Relaxed structures: LiSbO2

In LiSbO2, every Sb atom was replaced by P, As or Bi. Each began in the structure of LiSbO2, and the atoms and the lattice relaxed within its symmetry.

LiSbO2 (R-3m), unstable to distortion according to a learned potential, relaxed in PBE (VASP):
{"group": "R-3m", "cell": {"a": 3.371, "c": 15.726}, "sites": [["Li", "3a", 0, 0, 0], ["O", "6c", 0, 0, 0.2517], ["Sb", "3b", 0, 0, 0.5]]}

LiAsO2 (R-3m), held on the lattice of LiSbO2, relaxed in PBE (VASP):
{"group": "R-3m", "cell": {"a": 3.371, "c": 15.726}, "sites": [["As", "3b", 0, 0, 0.5], ["Li", "3a", 0, 0, 0], ["O", "6c", 0, 0, 0.2418]]}
